Magnetic moments of K2NiF5 (C2/m)

The starting structure is that of K2FeF5 (C2/m), with Fe replaced by Ni.

Method
VASP relaxed the atoms and the lattice in PBE+U, with PBE PAW potentials (F, K_sv, Ni_pv), a 520 eV cutoff, Gaussian smearing of 0.05 eV, U = 6.2 eV on Ni d and 5×5×4 k-points along the computed cell's own vectors. r2SCAN was run once at that geometry, with no U, from the same starting spins. The spins are collinear and spin–orbit coupling is left out, so no moment has an orbital part. An atom's moment is the part within a sphere round it, so the atoms' moments needn't add up to the cell's. In a test, such moments on V to Ni lay typically 0.2 to 0.4 μB from measured ordered moments. In a test, a search of spin orders like the one below ended with antiparallel spins for three in four known antiferromagnets, and with parallel ones for seven in eight ferromagnets.

Computing times, on virtual CPUs of a shared Intel Xeon server
Method | k-points | Work | Runs | Total CPU time
PBE+U (VASP) | 5×5×4 | 1 cell of 16 atoms, relaxed | 14 | 14 h
r2SCAN (VASP) | 5×5×4 | 1 cell of 16 atoms, fixed geometry | 1 | 2.6 h
A total includes any relaxation, mostly from another method's geometry, and further runs for band edges, spin states, other properties or references, whose cells and meshes can differ.

The PBE+U formation energy is against the pure elements, each relaxed by the same method but with no U on Ni. It includes the fitted corrections of Wang et al. (2021) that the Materials Project uses: −0.462 eV for each F and −2.541 eV for each Ni. In a test on known compounds, such values lay typically 0.05 eV per atom from measured enthalpies, and over 0.18 in one case of ten. It doesn't show whether the crystal is stable against other compounds.

Structure
The crystal is monoclinic (C2/m). Its 16-atom cell in extended XYZ format, in Å:
16
Lattice="6.5384 -2.8822 0.0423 6.5384 2.8822 0.0423 -3.4189 0 6.4748" pbc="T T T"
F 1.56 -1.441 3.259
F 1.56 1.441 3.259
F 9.996 0 4.402
F -0.338 0 2.158
F 6.243 0 4.516
F 3.415 0 2.043
F 1.582 -1.524 5.954
F 1.582 1.524 5.954
F 8.076 1.524 0.605
F 8.076 -1.524 0.605
K 6.066 0 1.693
K 3.592 0 4.866
K 10.123 0 1.528
K -0.465 0 5.031
Ni 8.138 0 4.69
Ni 1.52 0 1.87

Spin moments in μB, in the same order of atoms:
PBE+U: 0.00 0.00 0.13 −0.13 0.11 −0.11 0.12 0.12 −0.12 −0.12 0.00 0.00 0.00 0.00 2.30 −2.30
r2SCAN: 0.00 0.00 0.16 −0.16 0.14 −0.14 0.14 0.14 −0.14 −0.14 0.00 0.00 0.00 0.00 2.16 −2.16

Results
Net spin moment of the 16-atom cell: PBE+U gives 0.00 μB, r2SCAN gives 0.00 μB
Formation energy: PBE+U gives −2.563 eV/atom
Volume: PBE+U gives 15.30 Å³ per atom

In PBE+U the state given has antiparallel spins that cancel, and a gap at the computed k-points. Its spins started with sizes of 3 μB on Ni. The crystal was first relaxed from a start with parallel spins, and one other pattern of signs was then tried at that geometry. That lay 49 meV per atom of Ni below the first state, so it was relaxed in its turn and is the one given. The first had parallel spins, with a net moment of 6.00 μB for this cell. An order that wasn't tried may lie lower. The same was done from low starting moments on Ni, which ended 22 meV per atom higher, with up to 1.1 μB on Ni. The relaxation kept the symmetry of the atoms and their starting spins. Any distortions of under 0.02 Å were then averaged out.